CuBi2AlSe5 (P3m1)

CuBi2AlSe5 was modelled from CuBi2InSe5 (P3m1; itself made from Pb2Bi2S3Te2 by substitution) by replacing In by Al.

How was it computed?
GPAW relaxed the cell in PBE+D3(BJ), with GPAW's PBE PAW data sets, plane waves to 550 eV, Gaussian smearing of 0.1 eV, D3(BJ) dispersion.

Computing times, on virtual CPUs of a shared server
Method | k-points | One run
PBE+D3(BJ) (GPAW) | 9×9×2 | 2.9 min on 2 CPUs
One run is the wall time to compute the 9-atom cell from scratch, at fixed geometry with those k-points, plus any analysis of its bands, orbitals and charges, which differs between methods.

A machine-learned potential finds that this structure, once disturbed, distorts and gains at least 39 meV per atom. The density of states is a broadened average over interpolated bands, and can be 20% or more from the value at the Fermi level itself.

Where are the atoms?
The crystal is trigonal (P3m1). Its primitive cell in extended XYZ format, in Å:
9
Lattice="3.9679 0 0 -1.984 3.4363 0 0 0 15.6862" pbc="T T T"
Cu 0 2.291 9.951
Se 0 2.291 4.938
Se 1.984 1.145 10.573
Se 0 0 7.657
Se 0 2.291 14.302
Se 1.984 1.145 1.211
Al 1.984 1.145 6.46
Bi 0 0 2.851
Bi 0 0 12.645

What does the calculation predict?
Method | Formation energy (eV/atom) | Volume per atom (Å³) | Density of states at E_F (states/eV per atom)
PBE+D3(BJ) | −0.370 | 23.76 | 0.08

It has no band gap in PBE+D3(BJ), and the states at the Fermi level are mainly Cu d and Se p.